Pb5SSe4 (I4/mmm)

The starting structure is that of PbSe (Fm-3m), with 1/5 of the Se replaced by S in one ordered arrangement.

The geometry is from PBEsol (VASP, 450 eV cutoff) under symmetry constraints. Single-point runs followed with the hybrid HSE06 (VASP) and PBE (Quantum ESPRESSO). Values from the machine-learned potential MACE-MPA-0 follow a separate relaxation.

Computing times, on virtual CPUs of a shared server
Method | k-points | One run
PBEsol (VASP) | 6×6×6 | not given
PBE (Quantum ESPRESSO) | 6×6×6 | 4.8 min on 2 CPUs
HSE06 (VASP) | 3×3×3 | not given
MACE-MPA-0 | n/a | under 1 s on 1 CPU
One run is the wall time to compute the 10-atom cell from scratch, at fixed geometry with those k-points, plus any analysis of its bands, orbitals and charges, which differs between methods.

Spin-orbit coupling is left out of the properties listed below, though the crystal holds Pb. The formation energy's elemental references include the S8 molecule.

Band gap (eV): PBEsol gives 0.16, HSE06 gives 0.67, PBE gives 0.25
Formation energy (eV/atom): PBEsol gives −0.538, MACE-MPA-0 gives −0.567
Volume per atom (Å³): PBEsol gives 27.89, MACE-MPA-0 gives 29.66
Bulk modulus (GPa): PBEsol gives 55, MACE-MPA-0 gives 44
Shear modulus (GPa): PBEsol gives 31, MACE-MPA-0 gives 22
Debye temperature from elasticity (K): PBEsol gives 211, MACE-MPA-0 gives 181

The PBEsol gap is so narrow that the bands may be crossed or inverted. The tight-binding model GFN1-xTB disagrees on the bulk modulus, giving 99 GPa. mBJ in the program VASP has no result, as it failed a test of convergence.

The polar vibrations of monochalcogenides of Ge, Sn or Pb are sensitive to the pseudopotential, the basis and, with a narrow gap or none, the k-mesh. Under one functional, two programs can differ on them by tens of cm⁻¹, and even on whether the cell is stable, so a difference between methods needn't come from the functional. At 0 K, PBEsol finds a vibration that is very soft or unstable.

The crystal is tetragonal (I4/mmm). Its primitive cell in POSCAR format:
Pb5SSe4
1.0
-3.0333 0 -3.0333
3.0333 0 -3.0333
-3.0333 -15.1569 0
S Se Pb
1 4 5
Direct
0.5 0.5 0
0.6991 0.3009 0.6018
0.0996 0.9004 0.8009
0.9004 0.0996 0.1991
0.3009 0.6991 0.3982
0.7997 0.2003 0.4007
0.2003 0.7997 0.5993
0.5975 0.4025 0.805
0 0 0
0.4025 0.5975 0.195